Relaxed structures: Ga4Se3S

Biaxial strain was applied to Ga4Se3S in the (0001) plane. Positive strain is tensile. The atoms and the rest of the lattice relaxed, so that the only stress is the imposed one.

Ga4Se3S (P3m1), -2% biaxial strain in the (0001) plane, relaxed in PBE+D3(BJ) (GPAW):
{"group": "P3m1", "cell": {"a": 3.663, "c": 15.928}, "sites": [["Ga", "1a", 0, 0, 0.4207], ["Ga", "1a", 0, 0, 0.5743], ["Ga", "1b", "1/3", "2/3", 0.082], ["Ga", "1b", "1/3", "2/3", 0.9281], ["S", "1a", 0, 0, 0.1494], ["Se", "1a", 0, 0, 0.8503], ["Se", "1c", "2/3", "1/3", 0.343], ["Se", "1c", "2/3", "1/3", 0.6523]]}

Ga4Se3S (P3m1), -1% biaxial strain in the (0001) plane, relaxed in PBE+D3(BJ) (GPAW):
{"group": "P3m1", "cell": {"a": 3.7, "c": 15.83}, "sites": [["Ga", "1a", 0, 0, 0.4202], ["Ga", "1a", 0, 0, 0.5748], ["Ga", "1b", "1/3", "2/3", 0.0825], ["Ga", "1b", "1/3", "2/3", 0.9276], ["S", "1a", 0, 0, 0.1492], ["Se", "1a", 0, 0, 0.8505], ["Se", "1c", "2/3", "1/3", 0.3431], ["Se", "1c", "2/3", "1/3", 0.6521]]}

Ga4Se3S (P3m1), +1% biaxial strain in the (0001) plane, relaxed in PBE+D3(BJ) (GPAW):
{"group": "P3m1", "cell": {"a": 3.775, "c": 15.631}, "sites": [["Ga", "1a", 0, 0, 0.4191], ["Ga", "1a", 0, 0, 0.5758], ["Ga", "1b", "1/3", "2/3", 0.0837], ["Ga", "1b", "1/3", "2/3", 0.9266], ["S", "1a", 0, 0, 0.1487], ["Se", "1a", 0, 0, 0.8509], ["Se", "1c", "2/3", "1/3", 0.3434], ["Se", "1c", "2/3", "1/3", 0.6519]]}

Ga4Se3S (P3m1), +2% biaxial strain in the (0001) plane, relaxed in PBE+D3(BJ) (GPAW):
{"group": "P3m1", "cell": {"a": 3.812, "c": 15.526}, "sites": [["Ga", "1a", 0, 0, 0.4185], ["Ga", "1a", 0, 0, 0.5764], ["Ga", "1b", "1/3", "2/3", 0.0843], ["Ga", "1b", "1/3", "2/3", 0.926], ["S", "1a", 0, 0, 0.1485], ["Se", "1a", 0, 0, 0.8511], ["Se", "1c", "2/3", "1/3", 0.3435], ["Se", "1c", "2/3", "1/3", 0.6518]]}

Ga4Se3S (P3m1), +2% biaxial strain in the (0001) plane, other dimensions held, relaxed in PBE+D3(BJ) (GPAW):
{"group": "P3m1", "cell": {"a": 3.812, "c": 15.723}, "sites": [["Ga", "1a", 0, 0, 0.4194], ["Ga", "1a", 0, 0, 0.5756], ["Ga", "1b", "1/3", "2/3", 0.0833], ["Ga", "1b", "1/3", "2/3", 0.9268], ["S", "1a", 0, 0, 0.147], ["Se", "1a", 0, 0, 0.8525], ["Se", "1c", "2/3", "1/3", 0.3451], ["Se", "1c", "2/3", "1/3", 0.6503]]}
